Relaxed structures: InGeS3

One point defect at a time was put into a sheet of InGeS3: Ge-on-S antisite (site 3 of 3); In vacancy. The perfect cell has 30 atoms. Its lattice was held, and the atoms relaxed.

A sheet of InGeS3, relaxed in r2SCAN:
30
Lattice="4.35 6.9973 0 -7.4866 3.4402 0 0 0 21.7995" pbc="T T F"
S -2.695 2.983 6.596
S -3.741 6.463 6.596
S 2.7 6.502 6.596
Ge -1.673 1.394 7.857
Ge -2.718 4.873 7.857
Ge -3.764 8.352 7.857
S 0.419 2.023 8.276
S -0.626 5.502 8.276
S -1.672 8.981 8.276
S -3.795 4.55 9.777
S 2.646 4.589 9.777
S 1.601 8.068 9.777
In -6.331 3.788 10.165
In 0.11 3.827 10.165
In -0.935 7.306 10.165
In -2.157 3.145 11.635
In -3.203 6.624 11.635
In 3.238 6.663 11.635
S -4.693 2.383 12.023
S -5.739 5.862 12.023
S 0.703 5.901 12.023
S -1.421 1.47 13.523
S -2.466 4.949 13.523
S -3.512 8.428 13.523
Ge 0.672 2.098 13.943
Ge -0.374 5.578 13.943
Ge -1.42 9.057 13.943
S -5.793 3.949 15.203
S 0.649 3.988 15.203
S -0.397 7.467 15.203

A sheet of InGeS3, relaxed in PBEsol:
30
Lattice="4.3426 6.9564 0 -7.4579 3.4102 0 0 0 21.7995" pbc="T T F"
S -2.693 2.958 6.619
S -3.731 6.414 6.619
S 2.688 6.459 6.619
Ge -1.652 1.387 7.885
Ge -2.69 4.843 7.885
Ge -3.729 8.298 7.885
S 0.45 2.019 8.283
S -0.589 5.475 8.283
S -1.627 8.93 8.283
S -3.775 4.517 9.809
S 2.645 4.562 9.809
S 1.606 8.018 9.809
In -6.308 3.756 10.173
In 0.112 3.801 10.173
In -0.927 7.257 10.173
In -2.144 3.123 11.627
In -3.183 6.579 11.627
In 3.237 6.624 11.627
S -4.677 2.362 11.99
S -5.716 5.818 11.99
S 0.704 5.863 11.99
S -1.444 1.45 13.517
S -2.483 4.905 13.517
S -3.521 8.361 13.517
Ge 0.658 2.081 13.914
Ge -0.381 5.537 13.914
Ge -1.419 8.993 13.914
S -5.76 3.921 15.181
S 0.66 3.966 15.181
S -0.379 7.421 15.181

A sheet of InGeS3, relaxed in r2SCAN+D3(BJ)-ATM:
30
Lattice="4.3227 6.967 0 -7.4471 3.43 0 0 0 21.7995" pbc="T T F"
S -2.701 2.967 6.6
S -3.743 6.432 6.6
S 2.663 6.468 6.6
Ge -1.671 1.387 7.858
Ge -2.713 4.853 7.858
Ge -3.754 8.318 7.858
S 0.42 2.016 8.271
S -0.622 5.481 8.271
S -1.663 8.947 8.271
S -3.778 4.533 9.78
S 2.628 4.568 9.78
S 1.586 8.034 9.78
In -6.299 3.775 10.161
In 0.107 3.811 10.161
In -0.934 7.276 10.161
In -2.146 3.134 11.639
In -3.187 6.599 11.639
In 3.218 6.635 11.639
S -4.667 2.376 12.019
S -5.708 5.842 12.019
S 0.697 5.878 12.019
S -1.417 1.463 13.528
S -2.459 4.929 13.528
S -3.5 8.395 13.528
Ge 0.674 2.092 13.942
Ge -0.368 5.557 13.942
Ge -1.409 9.023 13.942
S -5.743 3.942 15.2
S 0.662 3.978 15.2
S -0.379 7.443 15.2

A neutral Ge-on-S antisite (site 3 of 3) in a sheet of InGeS3, 30-atom cell, relaxed in r2SCAN:
30
Lattice="4.35 6.9973 0 -7.4866 3.4402 0 0 0 21.7995" pbc="T T F"
S -2.579 2.932 6.633
S -3.625 6.348 6.558
S 2.367 6.306 6.552
Ge -3.892 8.286 7.699
Ge -1.517 1.219 7.807
Ge -2.533 4.816 7.867
S -1.85 9.201 7.909
Ge -6.451 4.656 8.02
S -0.466 5.514 8.22
S 1.579 8.054 9.742
S 2.706 4.538 9.756
S -3.604 4.57 9.808
In -0.91 7.616 9.852
In 0.227 4.042 10.34
In -6.529 4.157 10.646
In -3.008 6.668 11.414
In -2.163 3.038 11.463
In 3.135 6.612 11.945
S -4.814 2.535 12.017
S 0.633 6.027 12.067
S -5.736 6 12.258
S -2.468 4.958 13.317
S -3.515 8.217 13.543
S -1.584 1.609 13.635
Ge -1.497 9.063 13.946
Ge -0.443 5.582 13.971
Ge 0.539 2.14 14.071
S -0.429 7.494 15.192
S -5.991 3.907 15.282
S 0.519 4.039 15.317

A neutral Ge-on-S antisite (site 3 of 3) in a sheet of InGeS3, 30-atom cell, relaxed in PBEsol:
30
Lattice="4.3426 6.9564 0 -7.4579 3.4102 0 0 0 21.7995" pbc="T T F"
S -3.604 6.309 6.583
S 2.379 6.29 6.601
S -2.556 2.904 6.657
Ge -3.832 8.247 7.738
Ge -1.441 1.234 7.844
Ge -2.479 4.792 7.881
S -1.778 9.169 7.903
Ge -6.32 4.649 8.112
S -0.401 5.497 8.207
S -3.607 4.521 9.798
S 2.722 4.534 9.804
In -0.88 7.59 9.841
S 1.618 7.973 9.777
In 0.234 4.011 10.321
In -6.525 4.119 10.713
In -2.141 3.001 11.435
In -2.969 6.605 11.362
S -4.808 2.52 11.981
S 0.599 6.01 12.028
In 3.101 6.553 11.967
S -5.719 5.986 12.266
S -2.5 4.901 13.273
S -3.53 8.091 13.507
S -1.644 1.601 13.621
Ge -0.471 5.531 13.938
Ge -1.523 8.985 13.905
Ge 0.493 2.122 14.05
S -0.433 7.441 15.16
S -6.02 3.852 15.26
S 0.482 4.011 15.312

A neutral Ge-on-S antisite (site 3 of 3) in a sheet of InGeS3, 30-atom cell, relaxed in r2SCAN+D3(BJ)-ATM:
30
Lattice="4.3227 6.967 0 -7.4471 3.43 0 0 0 21.7995" pbc="T T F"
S -2.604 2.925 6.637
S -3.615 6.337 6.564
S 2.337 6.284 6.556
Ge -3.878 8.267 7.709
Ge -1.527 1.227 7.803
Ge -2.54 4.802 7.874
S -1.842 9.184 7.938
Ge -6.43 4.679 7.995
S -0.475 5.495 8.229
S 1.564 8.013 9.743
S -3.6 4.542 9.815
S 2.683 4.515 9.76
In -0.922 7.59 9.882
In 0.21 4.018 10.325
In -6.495 4.165 10.615
In -3.01 6.621 11.434
In -2.152 3.013 11.477
In 3.126 6.57 11.914
S -4.783 2.528 12.01
S 0.624 5.999 12.056
S -5.696 5.985 12.247
S -2.46 4.923 13.337
S -3.5 8.192 13.546
S -1.559 1.576 13.634
Ge -1.479 9.024 13.942
Ge -0.432 5.552 13.967
Ge 0.556 2.123 14.066
S -0.409 7.462 15.186
S -5.916 3.896 15.275
S 0.544 4.019 15.308

A neutral In vacancy in a sheet of InGeS3, 30-atom cell, relaxed in r2SCAN:
29
Lattice="4.35 6.9973 0 -7.4866 3.4402 0 0 0 21.7995" pbc="T T F"
S -2.581 3.022 6.732
S -3.625 6.494 6.732
S 2.816 6.536 6.67
Ge -1.415 1.447 7.884
Ge -3.519 8.451 7.884
Ge -2.53 4.93 7.968
S 0.62 1.948 8.37
S -0.448 5.556 8.422
S -1.545 9.154 8.37
S -3.75 4.563 9.784
S 2.779 4.706 9.845
S 1.776 8.043 9.845
In 0.23 3.674 10.153
In -0.92 7.499 10.153
In -2.271 3.166 11.499
In -3.286 6.545 11.499
In 2.872 6.553 11.718
S -4.831 2.45 11.953
S -5.817 5.73 11.953
S 0.465 5.83 12.025
S -1.483 1.463 13.403
S -3.568 8.4 13.403
S -2.602 4.908 13.475
Ge 0.626 2.083 13.867
Ge -1.466 9.045 13.867
Ge -0.541 5.527 13.983
S -5.916 3.912 15.16
S 0.506 3.93 15.201
S -0.548 7.437 15.201

A neutral In vacancy in a sheet of InGeS3, 30-atom cell, relaxed in PBEsol:
29
Lattice="4.3426 6.9564 0 -7.4579 3.4102 0 0 0 21.7995" pbc="T T F"
S 2.797 6.492 6.683
S -2.583 2.995 6.753
S -3.62 6.444 6.753
Ge -1.399 1.434 7.906
Ge -3.492 8.398 7.906
Ge -2.519 4.894 7.998
S 0.651 1.92 8.383
S -0.425 5.524 8.435
S -1.514 9.124 8.383
S -3.766 4.52 9.806
S 2.768 4.679 9.862
S 1.773 7.988 9.862
In 0.231 3.644 10.155
In -0.913 7.454 10.155
In -2.253 3.143 11.497
In -3.263 6.502 11.497
In 2.871 6.514 11.731
S -4.823 2.458 11.914
S -5.784 5.657 11.914
S 0.462 5.79 11.988
S -1.497 1.458 13.411
S -3.56 8.325 13.411
S -2.607 4.868 13.47
Ge 0.628 2.072 13.841
Ge -1.449 8.984 13.841
Ge -0.536 5.49 13.96
S -5.88 3.884 15.145
S 0.535 3.913 15.181
S -0.512 7.396 15.181

A neutral In vacancy in a sheet of InGeS3, 30-atom cell, relaxed in r2SCAN+D3(BJ)-ATM:
29
Lattice="4.3227 6.967 0 -7.4471 3.43 0 0 0 21.7995" pbc="T T F"
S -2.575 3.007 6.736
S -3.615 6.469 6.736
S 2.788 6.506 6.675
Ge -1.404 1.442 7.888
Ge -3.501 8.42 7.888
Ge -2.523 4.91 7.971
S 0.629 1.94 8.376
S -0.442 5.535 8.423
S -1.53 9.125 8.376
S -3.744 4.543 9.783
S 2.764 4.688 9.847
S 1.766 8.009 9.847
In 0.225 3.661 10.157
In -0.919 7.466 10.157
In -2.265 3.155 11.501
In -3.275 6.516 11.501
In 2.87 6.53 11.713
S -4.819 2.448 11.945
S -5.795 5.698 11.945
S 0.463 5.807 12.018
S -1.488 1.456 13.407
S -3.563 8.362 13.407
S -2.6 4.887 13.479
Ge 0.62 2.075 13.864
Ge -1.463 9.008 13.864
Ge -0.539 5.506 13.976
S -5.877 3.902 15.156
S 0.518 3.92 15.192
S -0.532 7.412 15.192
